Relaxed structures: WMoS4

The amount of Al in WMoS4 was varied, by putting it in place of one Mo atom in cells of 48 and 24 atoms. In each cell the atoms and the lattice relaxed.

WMoS4 (Pmmn), relaxed in r2SCAN+D3(BJ) (VASP):
{"group": "Pmmn", "origin": 2, "cell": {"a": 3.169, "b": 12.356, "c": 5.491}, "sites": [["Mo", "2b", 0.25, 0.75, 0.5821], ["S", "4e", 0.25, 0.1239, 0.5839], ["S", "4e", 0.25, 0.6241, 0.9169], ["W", "2a", 0.25, 0.25, 0.9156]]}

WMoS4 (Pmmn), relaxed in optB88-vdW (CP2K):
{"group": "Pmmn", "origin": 2, "cell": {"a": 3.2, "b": 12.5, "c": 5.545}, "sites": [["Mo", "2b", 0.25, 0.75, 0.5815], ["S", "4e", 0.25, 0.1237, 0.5852], ["S", "4e", 0.25, 0.6242, 0.9176], ["W", "2a", 0.25, 0.25, 0.9156]]}

Al substituting for Mo in WMoS4 (Pmmn), 12.5% Al, spin-polarized, relaxed in r2SCAN+D3(BJ) (VASP):
{"group": "Amm2", "cell": {"a": 12.295, "b": 12.741, "c": 11.038}, "sites": [["Al", "2a", 0, 0, 0.8336], ["Mo", "2a", 0, 0, 0.3324], ["Mo", "4d", 0, 0.2451, 0.3361], ["Mo", "4e", 0.5, 0.125, 0.9161], ["Mo", "4e", 0.5, 0.1251, 0.4161], ["S", "4c", 0.1236, 0, 0.6645], ["S", "4c", 0.1255, 0, 0.1643], ["S", "4c", 0.3737, 0, 0.833], ["S", "4c", 0.3739, 0, 0.3328], ["S", "8f", 0.1235, 0.126, 0.9186], ["S", "8f", 0.1263, 0.2469, 0.6683], ["S", "8f", 0.1286, 0.1232, 0.4152], ["S", "8f", 0.3737, 0.25, 0.8331], ["S", "8f", 0.3739, 0.1251, 0.0835], ["S", "8f", 0.3739, 0.125, 0.5836], ["W", "2b", 0.5, 0, 0.1671], ["W", "2b", 0.5, 0, 0.6673], ["W", "4d", 0, 0.1261, 0.5767], ["W", "4d", 0, 0.1294, 0.0882], ["W", "4e", 0.5, 0.25, 0.6673]]}

Al substituting for Mo in WMoS4 (Pmmn), 12.5% Al, spin-polarized, relaxed in rev-vdW-DF2 (VASP):
{"group": "Amm2", "cell": {"a": 12.261, "b": 12.746, "c": 11.039}, "sites": [["Al", "2a", 0, 0, 0.8332], ["Mo", "2a", 0, 0, 0.3325], ["Mo", "4d", 0, 0.2448, 0.3354], ["Mo", "4e", 0.5, 0.125, 0.9162], ["Mo", "4e", 0.5, 0.125, 0.4161], ["S", "4c", 0.1252, 0, 0.6642], ["S", "4c", 0.1268, 0, 0.1641], ["S", "4c", 0.3723, 0, 0.8332], ["S", "4c", 0.3724, 0, 0.3329], ["S", "8f", 0.1249, 0.1265, 0.9189], ["S", "8f", 0.1282, 0.2468, 0.6687], ["S", "8f", 0.1302, 0.1232, 0.415], ["S", "8f", 0.3722, 0.25, 0.8333], ["S", "8f", 0.3723, 0.1251, 0.0834], ["S", "8f", 0.3724, 0.125, 0.5834], ["W", "2b", 0.5, 0, 0.167], ["W", "2b", 0.5, 0, 0.6672], ["W", "4d", 0, 0.1264, 0.577], ["W", "4d", 0, 0.1301, 0.0885], ["W", "4e", 0.5, 0.25, 0.6672]]}

Al substituting for Mo in WMoS4 (Pmmn), 25% Al, relaxed in r2SCAN+D3(BJ) (VASP):
{"group": "Amm2", "cell": {"a": 12.228, "b": 6.411, "c": 11.081}, "sites": [["Al", "2a", 0, 0, 0.9588], ["Mo", "2a", 0, 0, 0.4598], ["Mo", "4e", 0.5, 0.25, 0.041], ["S", "4c", 0.1247, 0, 0.7917], ["S", "4c", 0.1252, 0, 0.2923], ["S", "4c", 0.3735, 0, 0.458], ["S", "4c", 0.3736, 0, 0.9579], ["S", "8f", 0.1252, 0.2487, 0.0418], ["S", "8f", 0.3737, 0.25, 0.7085], ["W", "2b", 0.5, 0, 0.2921], ["W", "2b", 0.5, 0, 0.7921], ["W", "4d", 0, 0.2499, 0.707]]}

Al substituting for Mo in WMoS4 (Pmmn), 25% Al, relaxed in rev-vdW-DF2 (VASP):
{"group": "Amm2", "cell": {"a": 12.217, "b": 6.411, "c": 11.085}, "sites": [["Al", "2a", 0, 0, 0.5416], ["Mo", "2a", 0, 0, 0.0406], ["Mo", "4e", 0.5, 0.25, 0.4589], ["S", "4c", 0.1263, 0, 0.7086], ["S", "4c", 0.127, 0, 0.2075], ["S", "4c", 0.3722, 0, 0.0418], ["S", "4c", 0.3723, 0, 0.5419], ["S", "8f", 0.1267, 0.2491, 0.4582], ["S", "8f", 0.3723, 0.2499, 0.7916], ["W", "2b", 0.5, 0, 0.2079], ["W", "2b", 0.5, 0, 0.7079], ["W", "4d", 0, 0.2494, 0.2926]]}

Al substituting for Mo in WMoS4 (Pmmn), 25% Al, relaxed in optB88-vdW (CP2K):
{"group": "Amm2", "cell": {"a": 12.354, "b": 6.471, "c": 11.189}, "sites": [["Al", "2a", 0, 0, 0.9587], ["Mo", "2a", 0, 0, 0.4596], ["Mo", "4e", 0.5, 0.25, 0.0408], ["S", "4c", 0.1246, 0, 0.7914], ["S", "4c", 0.1255, 0, 0.2917], ["S", "4c", 0.3731, 0, 0.4575], ["S", "4c", 0.3732, 0, 0.9574], ["S", "8f", 0.1254, 0.2486, 0.0423], ["S", "8f", 0.3737, 0.2499, 0.709], ["W", "2b", 0.5, 0, 0.2923], ["W", "2b", 0.5, 0, 0.7923], ["W", "4d", 0, 0.2499, 0.2071]]}
